Relaxed structures: Si3C2Ge

In Si3C2Ge, one Si atom in 12 (site 2 of 4) was replaced by B, Ga or In. All runs used one cell of 24 atoms, in which the atoms and the lattice relaxed.

Si3C2Ge (Pmm2), relaxed in PBEsol (GPAW):
{"group": "Pmm2", "cell": {"a": 3.114, "b": 10.554, "c": 4.789}, "sites": [["C", "1a", 0, 0, 0.9933], ["C", "1d", 0.5, 0.5, 0.4874], ["C", "2g", 0, 0.359, 0.9877], ["Ge", "2h", 0.5, 0.1809, 0.4809], ["Si", "1b", 0, 0.5, 0.7238], ["Si", "1c", 0.5, 0, 0.2091], ["Si", "2g", 0, 0.1791, 0.8558], ["Si", "2h", 0.5, 0.3666, 0.2188]]}

B substituting for Si (site 2 of 4) in Si3C2Ge (Pmm2), 1 in 12, relaxed in PBEsol (GPAW):
24
Lattice="-3.1264 0.0072 -4.8036 3.1264 0.0072 -4.8036 0 -10.1905 0.0153" pbc="T T T"
Ge -1.34 -1.808 -7.136
Ge 1.34 -1.808 -7.136
Si 0 -4.995 -6.112
B 0 -1.851 -5.489
Si 0 -8.494 -5.439
C 0 -3.427 -4.861
C 0 -6.509 -4.847
C 0 -0.319 -4.798
Si -1.568 -6.436 -3.755
Si 1.568 -6.436 -3.755
Si -1.564 -3.626 -3.751
Si 1.564 -3.626 -3.751
Si -1.565 -0.079 -3.805
Si 1.565 -0.079 -3.805
Ge -1.601 -8.374 -2.489
Ge 1.601 -8.374 -2.489
C -1.566 -5.05 -2.466
C 1.566 -5.05 -2.466
Si 0 -5.062 -1.346
Si 0 -1.798 -0.863
Si 0 -8.409 -0.767
C 0 -6.557 -0.067
C 0 -3.587 -0.071
C 0 -0.028 -0.045

Ga substituting for Si (site 2 of 4) in Si3C2Ge (Pmm2), 1 in 12, relaxed in PBEsol (GPAW):
24
Lattice="-3.1278 -0.0057 -4.8317 3.1278 -0.0057 -4.8317 0 -10.5333 -0.0122" pbc="T T T"
Si 0 -5.305 -6.161
Si 0 -8.619 -5.569
Ga 0 -1.87 -5.539
C 0 -6.801 -4.875
C 0 -3.889 -4.867
C 0 -10.369 -4.826
Si -1.563 -10.52 -3.836
Si 1.563 -10.52 -3.836
Si -1.566 -6.685 -3.77
Si 1.566 -6.685 -3.77
Si -1.555 -3.886 -3.787
Si 1.555 -3.886 -3.787
Ge -1.535 -1.912 -2.556
Ge 1.535 -1.912 -2.556
Ge -1.579 -8.636 -2.501
Ge 1.579 -8.636 -2.501
C -1.57 -5.284 -2.47
C 1.57 -5.284 -2.47
Si 0 -5.268 -1.338
Si 0 -8.647 -0.731
Si 0 -1.878 -0.744
C 0 -6.759 -0.055
C 0 -3.776 -0.061
C 0 -10.521 -0.04

In substituting for Si (site 2 of 4) in Si3C2Ge (Pmm2), 1 in 12, relaxed in PBEsol (GPAW):
24
Lattice="-3.1129 -0.0226 -4.8316 3.1129 -0.0226 -4.8316 0 -10.7864 -0.0486" pbc="T T T"
Si 0 -5.508 -6.181
Si 0 -8.781 -5.607
In 0 -1.92 -5.588
C 0 -10.499 -4.863
C 0 -6.99 -4.897
C 0 -4.118 -4.9
Si -1.548 -10.714 -3.866
Si 1.548 -10.714 -3.866
Si -1.554 -6.865 -3.779
Si 1.554 -6.865 -3.779
Si -1.54 -4.067 -3.815
Si 1.54 -4.067 -3.815
Ge -1.335 -1.98 -2.696
Ge 1.335 -1.98 -2.696
Ge -1.543 -8.831 -2.513
Ge 1.543 -8.831 -2.513
C -1.558 -5.45 -2.483
C 1.558 -5.45 -2.483
Si 0 -5.434 -1.34
Si 0 -8.802 -0.713
Si 0 -1.955 -0.583
C 0 -10.649 -0.051
C 0 -6.925 -0.06
C 0 -3.955 -0.068
